Relaxed structures: Al3PAs2

Superlattices of Al3PAs2 and Al3PSb2 were built with (001) interfaces. Each has n planes of As and then n of Sb, and n was varied. Each stands free: its atoms and lattice relaxed, so the two kinds of layer share one in-plane lattice. The two pure crystals are given unstrained, in the same structure.

Al3PSbAs (Pmm2), 1 + 1 superlattice, relaxed in r2SCAN (VASP):
{"group": "Pmm2", "cell": {"a": 4.081, "b": 12.264, "c": 5.764}, "sites": [["Al", "1a", 0, 0, 0.0247], ["Al", "1d", 0.5, 0.5, 0.5212], ["Al", "2g", 0, 0.3493, 0.0071], ["Al", "2h", 0.5, 0.1651, 0.4686], ["As", "2h", 0.5, 0.3412, 0.2521], ["P", "1b", 0, 0.5, 0.7503], ["P", "1c", 0.5, 0, 0.2468], ["Sb", "2g", 0, 0.1712, 0.7507]]}

Al3PSbAs (Pmm2), 2 + 2 superlattice, relaxed in PBEsol (our DFT code):
{"group": "Pmm2", "cell": {"a": 4.084, "b": 12.235, "c": 11.479}, "sites": [["Al", "1a", 0, 0, 0.0259], ["Al", "1a", 0, 0, 0.4961], ["Al", "1d", 0.5, 0.5, 0.2507], ["Al", "1d", 0.5, 0.5, 0.7739], ["Al", "2g", 0, 0.3414, 0.4819], ["Al", "2g", 0, 0.3425, 0.0072], ["Al", "2h", 0.5, 0.1513, 0.7374], ["Al", "2h", 0.5, 0.1637, 0.2499], ["As", "2g", 0, 0.1668, 0.3715], ["As", "2h", 0.5, 0.3334, 0.1291], ["P", "1b", 0, 0.5, 0.3616], ["P", "1b", 0, 0.5, 0.8872], ["P", "1c", 0.5, 0, 0.1372], ["P", "1c", 0.5, 0, 0.6092], ["Sb", "2g", 0, 0.1638, 0.8788], ["Sb", "2h", 0.5, 0.3368, 0.6233]]}
